Tetragonal SrFe2PbO6 from first principles

The starting structure is that of SrFeO3 (Pm-3m), with half of the Sr replaced by Pb in one ordered arrangement.

Method
Quantum ESPRESSO relaxed the cell in PBE, with GBRV 1.5 ultrasoft PBE pseudopotentials, cutoffs of 40 Ry for the orbitals and 320 Ry for the density, and Gaussian smearing of 0.1 eV. A copy was also relaxed with the machine-learned potential PET-OMat-S.

Computing times, on virtual CPUs of a shared server
Method | k-points | One run
PBE (Quantum ESPRESSO) | 8×8×4 | 1.7 min on 6 CPUs
r2SCAN (VASP) | 8×8×4 | not given
PET-OMat-S | n/a | under 1 s on 1 CPU
One run is the wall time to compute the 10-atom cell from scratch, at fixed geometry with those k-points, plus any analysis of its bands, orbitals and charges, which differs between methods.

A machine-learned potential finds that this structure, once disturbed, distorts and gains at least 61 meV per atom. PBE often misses the gap of magnetic compounds like this one. Bulk SrFe2PbO6 was computed with parallel spins. At its relaxed geometry under PBE, one antiparallel start ends about 215 meV per magnetic atom higher, and no other order was tried.

Structure
data_SrFe2PbO6
_symmetry_space_group_name_H-M 'P4/mmm'
_symmetry_Int_Tables_number 123
_cell_length_a 3.869
_cell_length_b 3.869
_cell_length_c 7.748
_cell_angle_alpha 90
_cell_angle_beta 90
_cell_angle_gamma 90
loop_
_atom_site_label
_atom_site_fract_x
_atom_site_fract_y
_atom_site_fract_z
O1 0.5 0.5 0
O2 0 0.5 0.2458
O3 0.5 0.5 0.5
Fe1 0.5 0.5 0.2479
Sr1 0 0 0
Pb1 0 0 0.5

Stability
At 0 K, PET-OMat-S finds it unstable, with imaginary vibration in a supercell of 40 atoms (down to 79i cm⁻¹).

Properties
Property | PBE | PET-OMat-S
Formation energy (eV/atom) | −1.568 | n/a
Spin moment per atom (μB) | 0.73 | n/a
Volume per atom (Å³) | 11.60 | 12.03
Bulk modulus (GPa) | n/a | 128

It has no band gap in PBE, and the states at the Fermi level are mainly Fe d and O p.